Relaxed structures: GeSi3

Biaxial strain was applied to GeSi3 in the (001) plane. Positive strain is tensile. The atoms and the rest of the lattice relaxed, so that the only stress is the imposed one.

GeSi3 (P-4m2), -0.8% biaxial strain in the (001) plane, relaxed in r2SCAN (VASP):
{"group": "P-4m2", "cell": {"a": 3.853, "c": 5.517}, "sites": [["Ge", "1b", 0.5, 0.5, 0], ["Si", "1d", 0, 0, 0.5], ["Si", "2g", 0, 0.5, 0.745]]}

GeSi3 (P-4m2), -0.8% biaxial strain in the (001) plane, relaxed in PBEsol (Quantum ESPRESSO):
{"group": "P-4m2", "cell": {"a": 3.849, "c": 5.511}, "sites": [["Ge", "1b", 0.5, 0.5, 0], ["Si", "1d", 0, 0, 0.5], ["Si", "2g", 0, 0.5, 0.7449]]}

GeSi3 (P-4m2), -1.6% biaxial strain in the (001) plane, relaxed in r2SCAN (VASP):
{"group": "P-4m2", "cell": {"a": 3.822, "c": 5.549}, "sites": [["Ge", "1b", 0.5, 0.5, 0], ["Si", "1d", 0, 0, 0.5], ["Si", "2g", 0, 0.5, 0.7451]]}

GeSi3 (P-4m2), -1.6% biaxial strain in the (001) plane, relaxed in PBEsol (Quantum ESPRESSO):
{"group": "P-4m2", "cell": {"a": 3.818, "c": 5.545}, "sites": [["Ge", "1b", 0.5, 0.5, 0], ["Si", "1d", 0, 0, 0.5], ["Si", "2g", 0, 0.5, 0.745]]}

GeSi3 (P-4m2), -2.4% biaxial strain in the (001) plane, relaxed in r2SCAN (VASP):
{"group": "P-4m2", "cell": {"a": 3.791, "c": 5.581}, "sites": [["Ge", "1b", 0.5, 0.5, 0], ["Si", "1d", 0, 0, 0.5], ["Si", "2g", 0, 0.5, 0.7451]]}

GeSi3 (P-4m2), -2.4% biaxial strain in the (001) plane, relaxed in PBEsol (Quantum ESPRESSO):
{"group": "P-4m2", "cell": {"a": 3.787, "c": 5.579}, "sites": [["Ge", "1b", 0.5, 0.5, 0], ["Si", "1d", 0, 0, 0.5], ["Si", "2g", 0, 0.5, 0.7451]]}

GeSi3 (P-4m2), -2.4% biaxial strain in the (001) plane, other dimensions held, relaxed in r2SCAN (VASP):
{"group": "P-4m2", "cell": {"a": 3.791, "c": 5.486}, "sites": [["Ge", "1b", 0.5, 0.5, 0], ["Si", "1d", 0, 0, 0.5], ["Si", "2g", 0, 0.5, 0.7451]]}

GeSi3 (P-4m2), -2.4% biaxial strain in the (001) plane, other dimensions held, relaxed in PBEsol (Quantum ESPRESSO):
{"group": "P-4m2", "cell": {"a": 3.787, "c": 5.476}, "sites": [["Ge", "1b", 0.5, 0.5, 0], ["Si", "1d", 0, 0, 0.5], ["Si", "2g", 0, 0.5, 0.7451]]}
